Relaxed structures: Co3Al

A uniaxial stress strained Co3Al along [11-20]. Positive strain is tensile. The atoms and the rest of the lattice relaxed, so that the only stress is the imposed one.

Co3Al (P-3m1), spin-polarized, relaxed in PBE:
{"group": "P-3m1", "cell": {"a": 2.593, "c": 7.939}, "sites": [["Al", "1a", 0, 0, 0], ["Co", "1b", 0, 0, 0.5], ["Co", "2d", "1/3", "2/3", 0.2537]]}

Co3Al (P-3m1), -1% uniaxial strain along [11-20], spin-polarized, relaxed in PBE:
{"group": "C2/m", "cell": {"a": 4.508, "b": 2.567, "c": 7.951, "beta": 90.07}, "sites": [["Al", "2a", 0, 0, 0], ["Co", "2c", 0, 0, 0.5], ["Co", "4i", 0.1696, 0.5, 0.2536]]}

Co3Al (P-3m1), -2% uniaxial strain along [11-20], spin-polarized, relaxed in PBE:
{"group": "C2/m", "cell": {"a": 4.525, "b": 2.541, "c": 7.962, "beta": 90.14}, "sites": [["Al", "2a", 0, 0, 0], ["Co", "2c", 0, 0, 0.5], ["Co", "4i", 0.1724, 0.5, 0.2535]]}

Co3Al (P-3m1), -3% uniaxial strain along [11-20], spin-polarized, relaxed in PBE:
{"group": "C2/m", "cell": {"a": 4.542, "b": 2.515, "c": 7.973, "beta": 90.2}, "sites": [["Al", "2a", 0, 0, 0], ["Co", "2c", 0, 0, 0.5], ["Co", "4i", 0.175, 0.5, 0.2534]]}

Co3Al (P-3m1), -3% uniaxial strain along [11-20], other dimensions held, spin-polarized, relaxed in PBE:
{"group": "C2/m", "cell": {"a": 4.491, "b": 2.515, "c": 7.939, "beta": 90.0}, "sites": [["Al", "2a", 0, 0, 0], ["Co", "2c", 0, 0, 0.5], ["Co", "4i", 0.1731, 0.5, 0.7469]]}
